Relaxed structures: Mg2YPd5

In Mg2YPd5, one Mg atom in 8 was replaced by Cd or In. All runs used one cell of 32 atoms, in which the atoms and the lattice relaxed.

Mg2YPd5 (I4/mmm), relaxed in HSE06:
{"group": "I4/mmm", "cell": {"a": 4.215, "c": 14.884}, "sites": [["Mg", "4e", 0, 0, 0.2527], ["Pd", "2b", 0, 0, 0.5], ["Pd", "8g", 0, 0.5, 0.1363], ["Y", "2a", 0, 0, 0]]}

Mg2YPd5 (I4/mmm), relaxed in HSEsol:
{"group": "I4/mmm", "cell": {"a": 4.166, "c": 14.762}, "sites": [["Mg", "4e", 0, 0, 0.2525], ["Pd", "2b", 0, 0, 0.5], ["Pd", "8g", 0, 0.5, 0.1357], ["Y", "2a", 0, 0, 0]]}

Cd substituting for Mg in Mg2YPd5 (I4/mmm), 1 in 8, relaxed in r2SCAN:
32
Lattice="-2.1009 2.1009 7.4863 0.0002 -8.4082 0.0014 8.4082 -0.0002 0.0014" pbc="T T T"
Y 4.198 -8.402 0.009
Pd 6.31 -6.302 0.002
Y 0.006 -4.211 0.012
Pd 2.098 -2.106 0
Pd 6.31 -2.106 0.011
Pd 0.002 -6.306 2.038
Pd 4.203 -6.278 2.005
Pd 2.102 -4.206 2.038
Pd 6.307 -4.207 2.036
Pd 0.003 -2.103 2.035
Pd 4.202 -2.132 2.002
Pd 2.074 0.001 2.004
Pd 6.336 0.002 2.002
Mg 2.111 -6.315 3.717
Mg 6.298 -6.315 3.717
Mg 2.111 -2.094 3.716
Mg 6.297 -2.093 3.71
Mg 0.001 -4.205 3.765
Mg 4.205 -4.205 3.769
Mg 0.001 -0.001 3.767
Cd 4.206 -0.002 3.782
Pd 6.311 -4.202 5.45
Pd -0.002 -2.107 5.448
Pd 0.003 -6.302 5.45
Pd 4.201 -6.274 5.492
Pd 2.098 -4.207 5.45
Pd 4.209 -2.136 5.49
Pd 2.069 0.003 5.491
Pd 6.34 -0.005 5.49
Y -2.095 -6.301 7.481
Pd -0.003 -4.201 7.479
Y 2.097 -2.109 7.481

Cd substituting for Mg in Mg2YPd5 (I4/mmm), 1 in 8, relaxed in PBEsol:
32
Lattice="-2.081 2.081 7.4692 -0.0001 -8.3284 0.0012 8.3284 0.0001 0.0012" pbc="T T T"
Y 4.158 -8.322 0.007
Y 0.006 -4.17 0.012
Pd 6.25 -2.086 0.012
Pd 0.002 -6.247 2.014
Pd 4.163 -6.223 1.984
Pd 2.083 -4.166 2.014
Pd 6.247 -4.168 2.012
Pd 0.004 -2.082 2.011
Pd 4.161 -2.106 1.981
Pd 2.059 0.001 1.982
Pd 6.271 0.003 1.981
Mg 2.094 -6.258 3.711
Mg 6.235 -6.258 3.712
Mg 2.094 -2.071 3.711
Mg 6.235 -2.071 3.704
Mg 0.001 -4.165 3.753
Mg 4.165 -4.165 3.758
Mg 0.001 -0.001 3.757
Cd 4.166 -0.001 3.767
Pd 0.002 -6.243 5.456
Pd 4.162 -6.221 5.496
Pd 2.079 -4.167 5.456
Pd 6.251 -4.162 5.456
Pd -0.003 -2.086 5.455
Pd 4.169 -2.109 5.494
Pd 2.057 0.002 5.495
Pd 6.273 -0.005 5.494
Y -2.076 -6.242 7.464
Pd -0.003 -4.161 7.463
Pd 4.169 -4.161 7.469
Y 2.077 -2.089 7.464
Pd -0.003 -0.005 7.468

Cd substituting for Mg in Mg2YPd5 (I4/mmm), 1 in 8, relaxed in HSE06:
32
Lattice="-2.1082 2.1082 7.4784 0.0003 -8.4364 0.0011 8.4364 -0.0003 0.0011" pbc="T T T"
Y 4.212 -8.43 0.011
Pd 6.333 -6.322 0.004
Y 0.007 -4.225 0.011
Pd 2.104 -2.115 0.003
Pd 6.332 -2.114 0.006
Pd 0.004 -6.326 2.043
Pd 4.216 -6.297 2.008
Pd 2.108 -4.222 2.043
Pd 6.33 -4.221 2.041
Pd 0.002 -2.112 2.04
Pd 4.217 -2.141 2.005
Pd 2.078 0.003 2.007
Pd 6.359 0.001 2.005
Mg 2.12 -6.338 3.702
Mg 6.317 -6.339 3.698
Mg 2.12 -2.098 3.697
Mg 6.316 -2.098 3.694
Mg 0.001 -4.219 3.773
Mg 4.219 -4.22 3.775
Mg 0.001 0 3.773
Cd 4.219 -0.001 3.789
Pd 0.003 -6.324 5.437
Pd 2.106 -4.221 5.437
Pd 6.332 -4.217 5.435
Pd -0.002 -2.113 5.434
Pd 4.215 -6.29 5.483
Pd 4.222 -2.148 5.48
Pd 2.072 0.003 5.482
Pd 6.366 -0.004 5.48
Y -2.102 -6.322 7.472
Pd -0.004 -4.214 7.469
Y 2.104 -2.116 7.472

Cd substituting for Mg in Mg2YPd5 (I4/mmm), 1 in 8, relaxed in HSEsol:
32
Lattice="-2.0827 2.0827 7.4151 0.0006 -8.3351 0.0014 8.3351 -0.0006 0.0014" pbc="T T T"
Y 4.162 -8.329 0.012
Pd 6.257 -6.247 0.002
Y 0.007 -4.174 0.012
Pd 2.079 -2.089 0
Pd 6.256 -2.089 0.008
Pd 0.002 -6.251 2.017
Pd 4.168 -6.224 1.985
Pd 2.084 -4.169 2.017
Pd 6.253 -4.171 2.016
Pd 0.003 -2.085 2.014
Pd 4.165 -2.112 1.982
Pd 2.057 0 1.984
Pd 6.28 0.002 1.982
Mg 2.096 -6.263 3.671
Mg 6.241 -6.263 3.673
Mg 0.001 -4.169 3.737
Mg 4.168 -4.169 3.742
Mg 2.096 -2.073 3.672
Mg 6.24 -2.073 3.665
Mg 0.001 -0.001 3.74
Cd 4.169 -0.002 3.753
Pd 0.004 -6.247 5.4
Pd 4.164 -6.22 5.443
Pd 2.08 -4.172 5.4
Pd 6.257 -4.166 5.399
Pd -0.002 -2.089 5.397
Pd 4.173 -2.117 5.44
Pd 2.052 0.004 5.441
Pd 6.285 -0.005 5.44
Y -2.077 -6.247 7.409
Pd -0.003 -4.164 7.409
Y 2.079 -2.091 7.409

In substituting for Mg in Mg2YPd5 (I4/mmm), 1 in 8, relaxed in r2SCAN:
32
Lattice="-2.0995 2.0995 7.5033 0.0005 -8.4051 0.0021 8.4051 -0.0005 0.0021" pbc="T T T"
Y 4.199 -8.401 0.004
Pd 6.306 -6.302 0.005
Y 0.004 -4.206 0.008
Pd 2.099 -2.103 0.003
Pd 6.305 -2.103 0.009
Pd 0.003 -6.303 2.031
Pd 4.203 -6.294 2.032
Pd 2.101 -4.205 2.031
Pd 6.305 -4.201 2.03
Pd -0.002 -2.102 2.028
Pd 4.204 -2.113 2.028
Pd 2.091 0 2.03
Pd 6.316 -0.002 2.028
Mg 2.091 -6.294 3.723
Mg 6.317 -6.294 3.721
Mg 2.091 -2.114 3.719
Mg 6.316 -2.113 3.723
Mg 0.002 -4.204 3.772
Mg 4.203 -4.204 3.767
Mg 0.001 -0.001 3.765
In 4.204 -0.001 3.826
Pd 0.004 -6.302 5.47
Pd 4.202 -6.266 5.49
Pd 2.1 -4.206 5.47
Pd 6.308 -4.203 5.47
Pd 0 -2.105 5.468
Pd 4.206 -2.142 5.487
Pd 2.063 0 5.488
Pd 6.344 -0.004 5.487
Y -2.095 -6.302 7.503
Pd 0.001 -4.204 7.497
Y 2.099 -2.107 7.503

In substituting for Mg in Mg2YPd5 (I4/mmm), 1 in 8, relaxed in PBEsol:
32
Lattice="-2.0798 2.0798 7.489 0.0004 -8.3247 0.0016 8.3247 -0.0004 0.0016" pbc="T T T"
Y 4.159 -8.321 0.002
Pd 6.246 -6.242 0.004
Y 0.004 -4.166 0.006
Pd 2.079 -2.083 0.002
Pd 6.245 -2.083 0.007
Pd 0.002 -6.243 2.007
Pd 4.162 -6.237 2.009
Pd 2.08 -4.164 2.007
Pd 6.245 -4.161 2.007
Pd -0.002 -2.082 2.005
Pd 4.164 -2.09 2.007
Pd 2.074 0 2.008
Pd 6.252 -0.002 2.007
Mg 2.071 -6.233 3.72
Mg 6.256 -6.233 3.717
Mg 2.07 -2.093 3.716
Mg 6.255 -2.093 3.719
Mg 0.001 -4.163 3.763
Mg 4.163 -4.164 3.758
Mg 0.001 -0.001 3.756
In 4.163 -0.001 3.811
Pd 0.003 -6.242 5.478
Pd 4.162 -6.212 5.495
Pd 2.08 -4.165 5.478
Pd 6.247 -4.163 5.478
Pd 0 -2.084 5.477
Pd 4.165 -2.116 5.493
Pd 2.049 0 5.494
Pd 6.278 -0.003 5.493
Y -2.076 -6.242 7.49
Pd 0.001 -4.163 7.483
Y 2.079 -2.086 7.49

In substituting for Mg in Mg2YPd5 (I4/mmm), 1 in 8, relaxed in HSE06:
32
Lattice="-2.1057 2.1057 7.4934 0.0009 -8.4316 0.0027 8.4316 -0.0009 0.0027" pbc="T T T"
Y 0.005 -8.428 0.003
Y 4.213 -8.428 0.006
Pd 6.327 -6.322 0.008
Y 0.004 -4.22 0.006
Y 4.213 -4.22 0.003
Pd 2.105 -2.111 0.005
Pd 6.326 -2.11 0.004
Pd 0.004 -6.322 2.035
Pd 4.216 -6.317 2.039
Pd 2.107 -4.22 2.035
Pd 6.327 -4.213 2.035
Pd -0.003 -2.11 2.032
Pd 4.22 -2.117 2.034
Pd 2.101 0 2.036
Pd 6.333 -0.004 2.034
Mg 2.1 -6.316 3.707
Mg 6.336 -6.316 3.703
Mg 2.1 -2.119 3.7
Mg 6.334 -2.118 3.707
Mg 0.003 -4.218 3.778
Mg 4.217 -4.218 3.771
Mg 0.002 -0.001 3.768
In 4.217 -0.002 3.842
Pd 0.004 -6.323 5.456
Pd 4.216 -6.283 5.478
Pd 2.107 -4.22 5.456
Pd 6.328 -4.217 5.455
Pd 4.22 -2.153 5.475
Pd 0.001 -2.112 5.452
Pd 2.066 0 5.476
Pd 6.368 -0.004 5.475
Pd 0.002 -4.217 7.486

In substituting for Mg in Mg2YPd5 (I4/mmm), 1 in 8, relaxed in HSEsol:
32
Lattice="-2.0807 2.0807 7.4325 0.0011 -8.3306 0.0024 8.3306 -0.0011 0.0024" pbc="T T T"
Y 0.004 -8.327 0.003
Y 4.163 -8.327 0.005
Pd 6.252 -6.246 0.007
Y 0.004 -4.169 0.005
Y 4.163 -4.169 0.003
Pd 2.08 -2.086 0.005
Pd 6.25 -2.085 0.003
Pd 0.004 -6.246 2.009
Pd 4.166 -6.244 2.015
Pd 2.082 -4.168 2.009
Pd 6.251 -4.163 2.009
Pd -0.003 -2.085 2.007
Pd 4.169 -2.089 2.011
Pd 2.078 -0.001 2.012
Pd 6.254 -0.005 2.011
Mg 2.075 -6.24 3.68
Mg 6.26 -6.24 3.676
Mg 0.002 -4.167 3.744
Mg 4.166 -4.167 3.737
Mg 2.074 -2.094 3.674
Mg 6.258 -2.093 3.68
Mg 0.001 -0.001 3.734
In 4.166 -0.001 3.807
Pd 0.004 -6.247 5.42
Pd 4.166 -6.21 5.44
Pd 2.082 -4.169 5.42
Pd 6.252 -4.167 5.419
Pd 0.001 -2.086 5.417
Pd 4.169 -2.125 5.437
Pd 2.044 0 5.438
Pd 6.289 -0.004 5.437
Pd 0.002 -4.167 7.426
